W2Sn2SeTe7 (P3m1)

This crystal was modelled from W2Mo2SeTe7 (P3m1; itself made from MoTe2 by substitution) by replacing Mo by Sn.

Method
rev-vdW-DF2: plane-wave DFT (VASP), gave the structure

Computing times, on virtual CPUs of a shared server
Method | k-points | One run
rev-vdW-DF2 (VASP) | 10×10×1 | 2.3 min on 6 CPUs
One run is the wall time to compute the 12-atom cell from scratch, at fixed geometry with those k-points, plus any analysis of its bands, orbitals and charges, which differs between methods.

A machine-learned potential finds that this structure, once disturbed, distorts and gains at least 61 meV per atom. The density of states is a broadened average over interpolated bands, and can be 20% or more from the value at the Fermi level itself.

Properties
Method | Formation energy (eV/atom) | Volume per atom (Å³) | Density of states within 0.4 eV of E_F (states/eV per atom)
rev-vdW-DF2 | −0.021 | 26.87 | 0.41

It has no band gap in rev-vdW-DF2, and the states at the Fermi level are mainly Te p.

Structure
The crystal is trigonal (P3m1). Its primitive cell in POSCAR format:
W2Sn2SeTe7
1.0
3.5157 0 0
-1.7578 3.0447 0
0 0 30.1204
Se Sn Te W
1 2 7 2
Direct
0.3333 0.6667 0.8062
0.3333 0.6667 0.1157
0.6667 0.3333 0.3841
0.3333 0.6667 0.3021
0.6667 0.3333 0.0348
0.6667 0.3333 0.1976
0.3333 0.6667 0.4645
0.6667 0.3333 0.5777
0.6667 0.3333 0.6993
0.3333 0.6667 0.9204
0.3333 0.6667 0.6385
0.6667 0.3333 0.8592